Trigonal Co2TiCu2 from first principles

Co2TiCu2 was built from Co2NiCu2 (R-3m; itself made from Cu by substitution) by replacing Ni by Ti.

We optimised the atoms and lattice with plane-wave PBEsol in VASP, keeping the symmetry. We then ran r2SCAN (VASP) on the result. For comparison we relaxed it with the machine-learned potential SevenNet-0.

Computing times, on virtual CPUs of a shared Intel Xeon server
Method | k-points | One run
PBEsol (VASP) | 17×17×17 | not given
r2SCAN (VASP) | 17×17×17 | not given
SevenNet-0 | n/a | under 1 s on 1 CPU
PBEsol+DMFT (w2dynamics) | 16×16×16 | 10 min on 16 CPUs
One run is the wall time to compute the 5-atom cell from scratch, at fixed geometry with those k-points, plus any analysis of its bands, orbitals and charges, which differs between methods. DMFT's k-points and times are for primitive cells, which can have fewer atoms, and one run covers its bands and all the iterations of its loop.

A machine-learned potential finds that this structure, once disturbed, distorts and gains at least 138 meV per atom. The density of states is a broadened average over interpolated bands, and can be 20% or more from the value at the Fermi level itself. The spins were started parallel, and another order may lie lower.

Property | PBEsol | SevenNet-0 | r2SCAN
Formation energy (eV/atom) | 0.083 | 0.078 | n/a
Spin moment per atom (μB) | 0.06 | n/a | 0.54
Volume per atom (Å³) | 11.61 | 12.45 | n/a
Bulk modulus (GPa) | n/a | 102 | n/a
Density of states at E_F (states/eV per atom) | 0.98 | n/a | 0.62

It has no band gap in PBEsol, and the states at the Fermi level are mainly Co d. The force field EAM disagrees on the bulk modulus, giving 129 GPa. Dynamical mean-field theory (PBEsol+DMFT in w2dynamics; U = 7.3 eV and J = 0.88 eV on Co d; U = 3.7 eV and J = 0.57 eV on Ti d) describes the paramagnet at 600 K. Such results depend on U and J. The paramagnet is a Fermi liquid. It has a mass enhancement of 1.5 and no large unscreened d moment.

At 0 K, SevenNet-0 finds no imaginary vibration in a supercell of 80 atoms. In PBEsol it is unstable against its elements.

data_Co2TiCu2
_symmetry_space_group_name_H-M 'R-3m'
_symmetry_Int_Tables_number 166
_cell_length_a 2.574
_cell_length_b 2.574
_cell_length_c 30.342
_cell_angle_alpha 90
_cell_angle_beta 90
_cell_angle_gamma 120
loop_
_atom_site_label
_atom_site_fract_x
_atom_site_fract_y
_atom_site_fract_z
Co1 0 0 0.3999
Ti1 0 0 0
Cu1 0 0 0.1999